Cubic NiAg from first principles

This crystal was built from CoAg (Cmmm; itself made from Pt by substitution) by replacing Co by Ir, then replacing Ir by Ni, then relaxing it anew from the CsCl type structure.

How was it computed?
VASP relaxed the cell in PBEsol, with PBE PAW potentials (Ni, Ag), a 450 eV cutoff, Gaussian smearing of 0.1 eV. A copy was also relaxed with the machine-learned potential SevenNet-l3i5.

Computing times, on virtual CPUs of a shared server
Method | k-points | One run
PBEsol (VASP) | 12×12×12 | 28 s on 1 CPU
SevenNet-l3i5 | n/a | under 1 s on 1 CPU
One run is the wall time to compute the 2-atom cell from scratch, at fixed geometry with those k-points, plus any analysis of its bands, orbitals and charges, which differs between methods.

The density of states is a broadened average over interpolated bands, and can be 20% or more from the value at the Fermi level itself. The orbitals' densities at the program's own Fermi level add up to more than the PBEsol density of states. Two such values in three are over 10% too low, and some by half. The Fermi velocity is from interpolated bands, which at times puts it 10 to 20% too low. The spins were started parallel, and another order may lie lower.

Where are the atoms?
The crystal is cubic (Pm-3m). Its primitive cell in POSCAR format:
NiAg
1.0
2.996 0 0
0 2.996 0
0 0 2.996
Ni Ag
1 1
Direct
0 0 0
0.5 0.5 0.5

What does the calculation predict?
Property | PBEsol | SevenNet-l3i5
Formation energy (eV/atom) | 0.299 | 0.317
Spin moment per atom (μB) | 0.09 | n/a
Volume per atom (Å³) | 13.45 | 14.65
Density of states at E_F (states/eV per atom) | 1.19 | n/a
Mean Fermi velocity (10⁵ m/s) | 2.3 | n/a

It has no band gap in PBEsol, and the states at the Fermi level are mainly Ni d.

What is known of its stability?
At 0 K, SevenNet-l3i5 finds it unstable against strain. In PBEsol another structure, of space group R-3m, lies 31 meV/atom lower.